Computed properties of CuBi2S3Cl (P21/m)

CuBi2S3Cl was derived from AgBi2S3Cl (P21/m) by replacing Ag by Cu.

PBEsol: plane-wave DFT (VASP), gave the structure
HSE03: hybrid DFT (VASP), at the PBEsol geometry
MACE-MPA-0: machine-learned potential, relaxed for itself
r2SCAN+D4: meta-GGA DFT (VASP), at the PBEsol geometry

Computing times, on virtual CPUs of a shared Intel Xeon server
Method | k-points | One run
PBEsol (VASP) | 3×6×2 | 6.4 min on 1 CPU
r2SCAN+D4 (VASP) | 3×6×2 | 11 min on 2 CPUs
HSE03 (VASP) | 2×3×1 | 1.9 min on 12 CPUs
MACE-MPA-0 | n/a | under 1 s on 1 CPU
One run is the wall time to compute the 14-atom cell from scratch, at fixed geometry with those k-points, plus any analysis of its bands, orbitals and charges, which differs between methods.

An atom moved by 1.6 Å as the cell relaxed, so its bonds may not be those that it was built with. Spin-orbit coupling is left out of the properties listed below, though the crystal holds Bi. The formation energy's elemental references include the S8 molecule.

data_CuBi2S3Cl
_symmetry_space_group_name_H-M 'P21/m'
_symmetry_Int_Tables_number 11
_cell_length_a 7.799
_cell_length_b 3.97
_cell_length_c 10.521
_cell_angle_alpha 90
_cell_angle_beta 106.75
_cell_angle_gamma 90
loop_
_atom_site_label
_atom_site_fract_x
_atom_site_fract_y
_atom_site_fract_z
S1 0.068 0.75 0.154
S2 0.3144 0.25 0.4069
S3 0.8184 0.25 0.3569
Cl1 0.4092 0.25 0.0965
Cu1 0.0978 0.25 0.5205
Bi1 0.4917 0.25 0.6629
Bi2 0.8349 0.25 0.0857

At 0 K, MACE-MPA-0 finds a vibration that is very soft or unstable.

Property | Method and value
Band gap (eV) | PBEsol gives 0.15, HSE03 gives 0.83, r2SCAN+D4 gives 0.38
Formation energy (eV/atom) | PBEsol gives −0.464, MACE-MPA-0 gives −0.459
Volume per atom (Å³) | PBEsol gives 22.28, MACE-MPA-0 gives 24.28
Bulk modulus (GPa) | MACE-MPA-0 gives 35

The PBEsol gap is so narrow that the bands may be crossed or inverted.